Monoclinic InNa7O4 from first principles

This crystal was modelled from InCu7O4 (C2/m; itself made from Cu2O by substitution) by replacing Cu by Na.

How was it computed?
The geometry is from PBE (our DFT code, 420 eV cutoff) under symmetry constraints.

Computing times, on virtual CPUs of a shared Intel Xeon (Granite Rapids) server
Method | k-points | One run
PBE (our DFT code) | 6×6×3 | 78 s on 1 CPU
One run is the wall time to compute the 12-atom cell from scratch, at fixed geometry with those k-points, plus any analysis of its bands, orbitals and charges, which differs between methods.

The cell's proportions changed by 58% as it relaxed. A machine-learned potential finds that this structure, once disturbed, distorts and gains at least 191 meV per atom. The density of states is a broadened average over interpolated bands, and can be 20% or more from the value at the Fermi level itself.

Where are the atoms?
The crystal is monoclinic (C2/m). Its primitive cell in fractional coordinates:
a, b, c = 5.604, 5.604, 7.93 Å; α, β, γ = 90.69°, 90.69°, 92.54°
O 0.2537 0.2537 0.3635
O 0.7463 0.7463 0.6365
O 0.2471 0.2471 0.866
O 0.7529 0.7529 0.134
Na 0 0 0.5
Na 0.9964 0.5015 0.248
Na 0.5015 0.9964 0.248
Na 0.5 0.5 0
Na 0 0 0
Na 0.0036 0.4985 0.752
Na 0.4985 0.0036 0.752
In 0.5 0.5 0.5

What does the calculation predict?
Property | PBE
Formation energy (eV/atom) | −0.919
Volume per atom (Å³) | 20.73
Density of states within 0.4 eV of E_F (states/eV per atom) | 0.19

It has no band gap in PBE. PBE in the program VASP has no result, as its relaxation didn't settle in 14 steps. The machine-learned potential SevenNet-0 has no result, as it relaxes the crystal to another structure.

What is known of its stability?
At 0 K, PBE finds almost no stiffness against one strain.